Relaxed structures: LiCuAg2Cl4

The Li and Cu atoms of LiCuAg2Cl4 were arranged in different patterns on the sites that they share. All patterns used one cell of 16 atoms with 4 of these sites, and the atoms and the lattice relaxed.

LiCuAg2Cl4 (Fmm2), relaxed in PBEsol (VASP):
{"group": "Fmm2", "cell": {"a": 7.764, "b": 7.765, "c": 11.755}, "sites": [["Ag", "8b", 0.25, 0.25, 0.25], ["Cl", "8c", 0, 0.2441, 0.61], ["Cl", "8d", 0.2441, 0, 0.3899], ["Cu", "4a", 0, 0, 0.5], ["Li", "4a", 0, 0, 0]]}

LiCuAg2Cl4 (Fmm2), relaxed in r2SCAN (GPAW):
{"group": "Fmm2", "cell": {"a": 7.777, "b": 7.78, "c": 12.2}, "sites": [["Ag", "8b", 0.25, 0.25, 0.25], ["Cl", "8c", 0, 0.2463, 0.6089], ["Cl", "8d", 0.2462, 0, 0.3911], ["Cu", "4a", 0, 0, 0.5001], ["Li", "4a", 0, 0, 0.9999]]}

LiCuAg2Cl4 (Fmm2), relaxed in LDA (SIESTA):
{"group": "Fmm2", "cell": {"a": 7.56, "b": 7.57, "c": 11.915}, "sites": [["Ag", "8b", 0.25, 0.25, 0.2501], ["Cl", "8c", 0, 0.2455, 0.6098], ["Cl", "8d", 0.2458, 0, 0.39], ["Cu", "4a", 0, 0, 0.4999], ["Li", "4a", 0, 0, 0.0002]]}

LiCuAg2Cl4 (Pmm2), relaxed in PBEsol (VASP):
{"group": "Pmm2", "cell": {"a": 3.9, "b": 7.774, "c": 5.835}, "sites": [["Ag", "2h", 0.5, 0.2503, 0.5002], ["Cl", "1c", 0.5, 0, 0.2222], ["Cl", "1d", 0.5, 0.5, 0.2138], ["Cl", "2g", 0, 0.2573, 0.7795], ["Cu", "1b", 0, 0.5, 0.0064], ["Li", "1a", 0, 0, 0.9982]]}

LiCuAg2Cl4 (Pmm2), relaxed in r2SCAN (GPAW):
{"group": "Pmm2", "cell": {"a": 3.916, "b": 7.782, "c": 6.058}, "sites": [["Ag", "2h", 0.5, 0.2523, 0.5005], ["Cl", "1c", 0.5, 0, 0.2207], ["Cl", "1d", 0.5, 0.5, 0.2112], ["Cl", "2g", 0, 0.2539, 0.7815], ["Cu", "1b", 0, 0.5, 0.0022], ["Li", "1a", 0, 0, 0.0018]]}

LiCuAg2Cl4 (Pmm2), relaxed in LDA (SIESTA):
{"group": "Pmm2", "cell": {"a": 3.807, "b": 7.567, "c": 5.917}, "sites": [["Ag", "2h", 0.5, 0.2522, 0.5005], ["Cl", "1c", 0.5, 0, 0.2227], ["Cl", "1d", 0.5, 0.5, 0.2136], ["Cl", "2g", 0, 0.255, 0.7797], ["Cu", "1b", 0, 0.5, 0.0032], ["Li", "1a", 0, 0, 0.0001]]}

LiCuAg2Cl4 (Amm2), relaxed in PBEsol (VASP):
{"group": "Amm2", "cell": {"a": 3.896, "b": 7.74, "c": 11.73}, "sites": [["Ag", "4e", 0.5, 0.2412, 0.7503], ["Cl", "2b", 0.5, 0, 0.1155], ["Cl", "2b", 0.5, 0, 0.6027], ["Cl", "4d", 0, 0.2476, 0.3898], ["Cu", "2a", 0, 0, 0.4972], ["Li", "2a", 0, 0, 0.0043]]}

LiCuAg2Cl4 (Amm2), relaxed in r2SCAN (GPAW):
{"group": "Amm2", "cell": {"a": 3.892, "b": 7.638, "c": 12.262}, "sites": [["Ag", "4e", 0.5, 0.2061, 0.7507], ["Cl", "2b", 0.5, 0, 0.1325], ["Cl", "2b", 0.5, 0, 0.5861], ["Cl", "4d", 0, 0.2357, 0.8905], ["Cu", "2a", 0, 0, 0.4774], ["Li", "2a", 0, 0, 0.0217]]}

LiCuAg2Cl4 (Amm2), relaxed in LDA (SIESTA):
{"group": "Amm2", "cell": {"a": 3.8, "b": 7.39, "c": 11.971}, "sites": [["Ag", "4e", 0.5, 0.1996, 0.7508], ["Cl", "2b", 0.5, 0, 0.1393], ["Cl", "2b", 0.5, 0, 0.5814], ["Cl", "4d", 0, 0.2308, 0.8887], ["Cu", "2a", 0, 0, 0.474], ["Li", "2a", 0, 0, 0.0263]]}
